Relaxed structures: Ru6CoSi7

In Ru6CoSi7, every Ru atom was replaced by Ni, Ir or Pt. Each began in the structure of Ru6CoSi7, and the atoms and the lattice relaxed within its symmetry.

Ru6CoSi7 (P4/mmm), relaxed in BEEF-vdW (VASP):
{"group": "P4/mmm", "cell": {"a": 2.929, "c": 20.271}, "sites": [["Co", "1a", 0, 0, 0], ["Ru", "2g", 0, 0, 0.1366], ["Ru", "2g", 0, 0, 0.2821], ["Ru", "2g", 0, 0, 0.4273], ["Si", "1d", 0.5, 0.5, 0.5], ["Si", "2h", 0.5, 0.5, 0.0636], ["Si", "2h", 0.5, 0.5, 0.2092], ["Si", "2h", 0.5, 0.5, 0.3546]]}

Ru6CoSi7 (P4/mmm), relaxed in r2SCAN (our DFT code):
{"group": "P4/mmm", "cell": {"a": 2.904, "c": 20.081}, "sites": [["Co", "1a", 0, 0, 0], ["Ru", "2g", 0, 0, 0.1364], ["Ru", "2g", 0, 0, 0.2819], ["Ru", "2g", 0, 0, 0.4273], ["Si", "1d", 0.5, 0.5, 0.5], ["Si", "2h", 0.5, 0.5, 0.0632], ["Si", "2h", 0.5, 0.5, 0.209], ["Si", "2h", 0.5, 0.5, 0.3545]]}

Ru6CoSi7 (P4/mmm), relaxed in HSE06 (our DFT code):
{"group": "P4/mmm", "cell": {"a": 2.895, "c": 19.953}, "sites": [["Co", "1a", 0, 0, 0], ["Ru", "2g", 0, 0, 0.1362], ["Ru", "2g", 0, 0, 0.2818], ["Ru", "2g", 0, 0, 0.4272], ["Si", "1d", 0.5, 0.5, 0.5], ["Si", "2h", 0.5, 0.5, 0.0631], ["Si", "2h", 0.5, 0.5, 0.2091], ["Si", "2h", 0.5, 0.5, 0.3545]]}

Ni6CoSi7 (P4/mmm), relaxed in r2SCAN (our DFT code):
{"group": "P4/mmm", "cell": {"a": 2.749, "c": 20.116}, "sites": [["Co", "1a", 0, 0, 0], ["Ni", "2g", 0, 0, 0.1404], ["Ni", "2g", 0, 0, 0.2828], ["Ni", "2g", 0, 0, 0.4275], ["Si", "1d", 0.5, 0.5, 0.5], ["Si", "2h", 0.5, 0.5, 0.0673], ["Si", "2h", 0.5, 0.5, 0.2099], ["Si", "2h", 0.5, 0.5, 0.3547]]}

Ir6CoSi7 (P4/mmm), unstable to distortion according to a learned potential, relaxed in r2SCAN (our DFT code):
{"group": "P4/mmm", "cell": {"a": 2.803, "c": 22.693}, "sites": [["Co", "1a", 0, 0, 0], ["Ir", "2g", 0, 0, 0.1312], ["Ir", "2g", 0, 0, 0.2794], ["Ir", "2g", 0, 0, 0.426], ["Si", "1d", 0.5, 0.5, 0.5], ["Si", "2h", 0.5, 0.5, 0.0584], ["Si", "2h", 0.5, 0.5, 0.2043], ["Si", "2h", 0.5, 0.5, 0.3523]]}

Pt6CoSi7 (P4/mmm), unstable to distortion according to a learned potential, relaxed in BEEF-vdW (VASP):
{"group": "P4/mmm", "cell": {"a": 3.023, "c": 21.692}, "sites": [["Co", "1a", 0, 0, 0], ["Pt", "2g", 0, 0, 0.1272], ["Pt", "2g", 0, 0, 0.2796], ["Pt", "2g", 0, 0, 0.4269], ["Si", "1d", 0.5, 0.5, 0.5], ["Si", "2h", 0.5, 0.5, 0.0577], ["Si", "2h", 0.5, 0.5, 0.2054], ["Si", "2h", 0.5, 0.5, 0.3524]]}

Pt6CoSi7 (P4/mmm), unstable to distortion according to a learned potential, relaxed in r2SCAN (our DFT code):
{"group": "P4/mmm", "cell": {"a": 2.947, "c": 22.093}, "sites": [["Co", "1a", 0, 0, 0], ["Pt", "2g", 0, 0, 0.125], ["Pt", "2g", 0, 0, 0.2778], ["Pt", "2g", 0, 0, 0.4272], ["Si", "1d", 0.5, 0.5, 0.5], ["Si", "2h", 0.5, 0.5, 0.0566], ["Si", "2h", 0.5, 0.5, 0.2044], ["Si", "2h", 0.5, 0.5, 0.3518]]}

Pt6CoSi7 (P4/mmm), unstable to distortion according to a learned potential, relaxed in HSE06 (our DFT code):
{"group": "P4/mmm", "cell": {"a": 2.997, "c": 21.28}, "sites": [["Co", "1a", 0, 0, 0], ["Pt", "2g", 0, 0, 0.1259], ["Pt", "2g", 0, 0, 0.2803], ["Pt", "2g", 0, 0, 0.4266], ["Si", "1d", 0.5, 0.5, 0.5], ["Si", "2h", 0.5, 0.5, 0.0572], ["Si", "2h", 0.5, 0.5, 0.2052], ["Si", "2h", 0.5, 0.5, 0.3528]]}

Ni6CoSi7 (P4/mmm), held on the lattice of Ru6CoSi7, relaxed in PBEsol (our DFT code):
{"group": "P4/mmm", "cell": {"a": 2.901, "c": 20.073}, "sites": [["Co", "1a", 0, 0, 0], ["Ni", "2g", 0, 0, 0.14], ["Ni", "2g", 0, 0, 0.2835], ["Ni", "2g", 0, 0, 0.4277], ["Si", "1d", 0.5, 0.5, 0.5], ["Si", "2h", 0.5, 0.5, 0.0672], ["Si", "2h", 0.5, 0.5, 0.2101], ["Si", "2h", 0.5, 0.5, 0.3553]]}

Ni6CoSi7 (P4/mmm), held on the lattice of Ru6CoSi7, relaxed in r2SCAN (our DFT code):
{"group": "P4/mmm", "cell": {"a": 2.904, "c": 20.081}, "sites": [["Co", "1a", 0, 0, 0], ["Ni", "2g", 0, 0, 0.1404], ["Ni", "2g", 0, 0, 0.2838], ["Ni", "2g", 0, 0, 0.4285], ["Si", "1d", 0.5, 0.5, 0.5], ["Si", "2h", 0.5, 0.5, 0.0669], ["Si", "2h", 0.5, 0.5, 0.2097], ["Si", "2h", 0.5, 0.5, 0.3555]]}
